Monoclinic GaAl3N3Sb from first principles

GaAl3N3Sb was derived from GaAl3N3P (Cm; itself made from AlN by substitution) by replacing P by Sb.

How was it computed?
Structure relaxed by r2SCAN in our DFT code. Relaxed separately: the hybrid HSE06 (our DFT code), PBEsol (our DFT code) and the machine-learned potential PET-MAD-S 1.6.

Computing times, on virtual CPUs of a shared AMD EPYC server
Method | k-points | One run
r2SCAN (our DFT code) | 12×8×12 | 3.7 min on 1 CPU
PBEsol (our DFT code) | 12×8×12 | 2 min on 1 CPU
r2SCAN+SOC (our DFT code) | 12×8×12 | 95 s on 6 CPUs
TM (VASP) | 12×8×12 | not given
HSE12 (our DFT code) | 10×7×10 | 69 s on 8 CPUs
HSE06 (our DFT code) | 10×7×10 | 60 s on 8 CPUs
PET-MAD-S 1.6 | n/a | under 1 s on 1 CPU
One run is the wall time to compute the 8-atom cell from scratch, at fixed geometry with those k-points, plus any analysis of its bands, orbitals and charges, which differs between methods.

An atom moved by 0.9 Å as the cell relaxed, so its bonds may not be those that it was built with. Relaxed with PBEsol (VASP) in place of PBEsol (our DFT code), this cell has proportions that differ by 2%, so its geometry is uncertain. HSE06 tends to make a metal's bands too wide and its moments too large, so a GGA is often nearer to measurement. The density of states is a broadened average over interpolated bands, and can be 20% or more from the value at the Fermi level itself.

Where are the atoms?
The crystal is monoclinic (Cm). Its primitive cell in POSCAR format:
GaAl3N3Sb
1.0
0 0 -3.2723
0.5707 -6.6885 0
-6.0899 3.79 1.6362
N Al Sb Ga
3 3 1 1
Direct
0.4434 0.7629 0.8868
0.702 0.3479 0.4041
0.1541 0.9401 0.3082
0.9993 0.7119 0.9985
0.7166 0.0704 0.4332
0.5358 0.1221 0.0717
0.9384 0.2544 0.8767
0.2704 0.5503 0.5408

What does the calculation predict?
Property | r2SCAN | HSE06 | PBEsol | PET-MAD-S 1.6
Formation energy (eV/atom) | −0.577 | −0.491 | −0.494 | −0.615
Volume per atom (Å³) | 15.78 | 15.41 | 15.66 | 15.95
Bulk modulus (GPa) | n/a | n/a | n/a | 90
Density of states at E_F (states/eV per atom) | 0.34 | 0.15 | 0.37 | n/a
Highest phonon at Γ (cm⁻¹) | 856 | 834 | 831 | 872

It has no band gap in r2SCAN. It has none in HSE12 or HSE06 either. With 16×11×16 k-points in place of 12×8×12, r2SCAN gives a density of states at E_F of 0.41 states/eV per atom.

What is known of its stability?
At 0 K, r2SCAN finds no imaginary vibration at the zone centre, though HSE06 finds it unstable, with imaginary vibration at the zone centre (down to 88i cm⁻¹).